Relaxed structures: Zr4AgCu

Films of Zr4AgCu with (100) faces were cut to different thicknesses. Each has the bulk's composition, and bare surfaces. Indices refer to the conventional cell of the ordered crystal (C2/m). On the tetragonal axes of the simpler crystal in which Cu and Ag aren't told apart, (100) is of the type {001}. The in-plane lattice was held at the bulk's, and all atoms relaxed.

Zr4AgCu (C2/m), relaxed in PBEsol (VASP):
{"group": "C2/m", "cell": {"a": 11.811, "b": 3.216, "c": 6.461, "beta": 105.75}, "sites": [["Ag", "2a", 0, 0, 0], ["Cu", "2c", 0, 0, 0.5], ["Zr", "4i", 0.1557, 0.5, 0.3365], ["Zr", "4i", 0.1598, 0.5, 0.8222]]}

The (100) surface of Zr4AgCu (C2/m), 5.7 Å film, relaxed in PBEsol (VASP):
6
Lattice="6.461 0 0 0 3.2158 0 0 0 16.6337" pbc="T T F"
Zr 3.316 0 6.646
Zr 6.351 0 6.645
Ag 1.603 1.608 8.317
Cu 4.834 1.608 8.317
Zr 3.316 0 9.988
Zr 6.351 0 9.988

The (100) surface of Zr4AgCu (C2/m), 11.4 Å film, relaxed in PBEsol (VASP):
12
Lattice="6.461 0 0 0 3.2158 0 0 0 22.3172" pbc="T T F"
Zr 3.359 0 6.533
Zr 6.303 0 6.702
Ag 1.704 1.608 8.302
Cu 4.695 1.608 8.319
Zr 6.383 0 10.065
Zr 3.261 0 10.17
Zr 1.548 1.608 12.148
Zr 4.887 1.608 12.252
Cu 0.114 0 13.998
Ag 3.105 0 14.015
Zr 4.967 1.608 15.615
Zr 1.45 1.608 15.785

The (100) surface of Zr4AgCu (C2/m), 17.1 Å film, relaxed in PBEsol (VASP):
18
Lattice="6.461 0 0 0 3.2158 0 0 0 28.0007" pbc="T T F"
Zr 3.402 0 6.545
Zr 6.304 0 6.686
Ag 1.707 1.608 8.266
Cu 4.711 1.608 8.356
Zr 6.406 0 10.064
Zr 3.238 0 10.172
Zr 1.534 1.608 12.192
Zr 4.885 1.608 12.208
Ag 3.206 0 14
Cu 6.437 0 14
Zr 1.527 1.608 15.793
Zr 4.878 1.608 15.808
Zr 3.175 0 17.829
Zr 0.006 0 17.937
Cu 1.702 1.608 19.645
Ag 4.705 1.608 19.734
Zr 0.109 0 21.314
Zr 3.011 0 21.455

The (100) surface of Zr4AgCu (C2/m), 22.7 Å film, relaxed in PBEsol (VASP):
24
Lattice="6.461 0 0 0 3.2158 0 0 0 33.6842" pbc="T T F"
Zr 3.403 0 6.54
Zr 6.306 0 6.703
Ag 1.724 1.608 8.268
Cu 4.689 1.608 8.361
Zr 6.404 0 10.049
Zr 3.23 0 10.187
Zr 1.517 1.608 12.197
Zr 4.895 1.608 12.206
Ag 3.215 0 13.961
Cu 6.416 0 14.034
Zr 1.542 1.608 15.776
Zr 4.855 1.608 15.814
Zr 0.012 0 17.908
Zr 3.16 0 17.87
Cu 1.6 1.608 19.65
Ag 4.8 1.608 19.723
Zr 0.038 0 21.487
Zr 3.12 0 21.478
Zr 4.785 1.608 23.497
Zr 1.611 1.608 23.635
Cu 3.326 0 25.324
Ag 6.291 0 25.416
Zr 1.71 1.608 26.981
Zr 4.612 1.608 27.144
